Monoclinic HfTi5Rh8In2 from first principles

This crystal was built from Hf3Rh4In (R-3m) by replacing 83.3% of the Hf by Ti in an ordered pattern.

Method
r2SCAN: meta-GGA DFT, gave the structure
HSE06: hybrid DFT, at the r2SCAN geometry
PBEsol: plane-wave DFT, relaxed for itself

Computing times, on virtual CPUs of a shared Intel Xeon server
Method | k-points | One run
r2SCAN | 10×6×6 | 2.6 min on 8 CPUs
PBEsol | 10×6×6 | 2.9 min on 4 CPUs
HSE06 | 10×6×6 | 5.9 min on 16 CPUs
HISS | 10×6×6 | 4.3 min on 16 CPUs
One run is the wall time to compute the 16-atom cell from scratch, at fixed geometry with those k-points, plus any analysis of its bands, orbitals and charges, which differs between methods.

HSE06 tends to make a metal's bands too wide and its moments too large, so a GGA is often nearer to measurement. The density of states is a broadened average over interpolated bands, and can be 20% or more from the value at the Fermi level itself. The k-mesh alone changes the proportions of a cell here by 15.0%, so axial ratios and single lattice constants are uncertain by about that much.

Properties
Formation energy (eV/atom): r2SCAN gives −0.800, PBEsol gives −0.730
Volume per atom (Å³): r2SCAN gives 15.49, PBEsol gives 15.19
Density of states within 0.4 eV of E_F (states/eV per atom): r2SCAN gives 0.80, HSE06 gives 0.51, PBEsol gives 0.83

It has no band gap in r2SCAN, and the states at the Fermi level are mainly Ti d and Rh d. It has none in HSE06 or HISS either.

Stability
At 0 K, the machine-learned potential PET-OMAD-S finds no imaginary vibration in a supercell of 32 atoms.

Structure
{"space_group": "P2/m (No. 10)", "abc_angstrom": [8.061, 4.244, 8.102], "angles": [90, 116.59, 90], "sites": [["Rh", "2m", 0.1204, 0, 0.3544], ["Rh", "2n", 0.6224, 0.5, 0.3642], ["Rh", "2n", 0.8824, 0.5, 0.1085], ["Rh", "2m", 0.3633, 0, 0.1165], ["In", "1f", 0, 0.5, 0.5], ["In", "1g", 0.5, 0, 0.5], ["Ti", "1a", 0, 0, 0], ["Hf", "1e", 0.5, 0.5, 0], ["Ti", "2m", 0.2398, 0, 0.7436], ["Ti", "2n", 0.2554, 0.5, 0.2568]]}